Relaxed structures: PdPt3Ge4

Biaxial strain was applied to PdPt3Ge4 in the (010) plane. Positive strain is tensile. Indices refer to the conventional cell of the ordered crystal (Pm). The atoms and the rest of the lattice relaxed, so that the only stress is the imposed one.

PdPt3Ge4 (Pm), relaxed in PBE (GPAW):
{"group": "Pm", "cell": {"a": 5.822, "b": 3.712, "c": 6.213, "beta": 90.08}, "sites": [["Ge", "1a", 0.1882, 0, 0.4141], ["Ge", "1a", 0.6863, 0, 0.0856], ["Ge", "1b", 0.3101, 0.5, 0.9139], ["Ge", "1b", 0.815, 0.5, 0.5858], ["Pd", "1a", 0.5013, 0, 0.6928], ["Pt", "1a", 0.9998, 0, 0.8051], ["Pt", "1b", 0.5002, 0.5, 0.31], ["Pt", "1b", 0.9991, 0.5, 0.1928]]}

PdPt3Ge4 (Pm), +0.75% biaxial strain in the (010) plane, relaxed in PBE (GPAW):
{"group": "Pm", "cell": {"a": 5.866, "b": 3.678, "c": 6.26, "beta": 90.08}, "sites": [["Ge", "1a", 0.1893, 0, 0.4158], ["Ge", "1a", 0.6873, 0, 0.084], ["Ge", "1b", 0.3089, 0.5, 0.9159], ["Ge", "1b", 0.8143, 0.5, 0.5835], ["Pd", "1a", 0.5007, 0, 0.6934], ["Pt", "1a", 0.9989, 0, 0.8046], ["Pt", "1b", 0.5008, 0.5, 0.3097], ["Pt", "1b", 0.9997, 0.5, 0.1932]]}

PdPt3Ge4 (Pm), +1.5% biaxial strain in the (010) plane, relaxed in PBE (GPAW):
{"group": "Pm", "cell": {"a": 5.909, "b": 3.644, "c": 6.306, "beta": 90.08}, "sites": [["Ge", "1a", 0.1903, 0, 0.4175], ["Ge", "1a", 0.6881, 0, 0.0823], ["Ge", "1b", 0.308, 0.5, 0.9179], ["Ge", "1b", 0.8138, 0.5, 0.5812], ["Pd", "1a", 0.5001, 0, 0.6939], ["Pt", "1a", 0.9978, 0, 0.8041], ["Pt", "1b", 0.0004, 0.5, 0.1936], ["Pt", "1b", 0.5015, 0.5, 0.3095]]}

PdPt3Ge4 (Pm), +2.25% biaxial strain in the (010) plane, relaxed in PBE (GPAW):
{"group": "Pm", "cell": {"a": 5.953, "b": 3.607, "c": 6.353, "beta": 90.08}, "sites": [["Ge", "1a", 0.1913, 0, 0.4193], ["Ge", "1a", 0.6889, 0, 0.0805], ["Ge", "1b", 0.307, 0.5, 0.9199], ["Ge", "1b", 0.8132, 0.5, 0.5789], ["Pd", "1a", 0.4995, 0, 0.6945], ["Pt", "1a", 0.9968, 0, 0.8035], ["Pt", "1b", 0.0011, 0.5, 0.194], ["Pt", "1b", 0.5022, 0.5, 0.3093]]}

PdPt3Ge4 (Pm), +2.25% biaxial strain in the (010) plane, other dimensions held, relaxed in PBE (GPAW):
{"group": "Pm", "cell": {"a": 5.953, "b": 3.712, "c": 6.353, "beta": 90.08}, "sites": [["Ge", "1a", 0.1924, 0, 0.4152], ["Ge", "1a", 0.6904, 0, 0.0843], ["Ge", "1b", 0.3047, 0.5, 0.9162], ["Ge", "1b", 0.8125, 0.5, 0.5831], ["Pd", "1a", 0.4967, 0, 0.6952], ["Pt", "1a", 0.9947, 0, 0.8027], ["Pt", "1b", 0.0033, 0.5, 0.1952], ["Pt", "1b", 0.5051, 0.5, 0.3081]]}
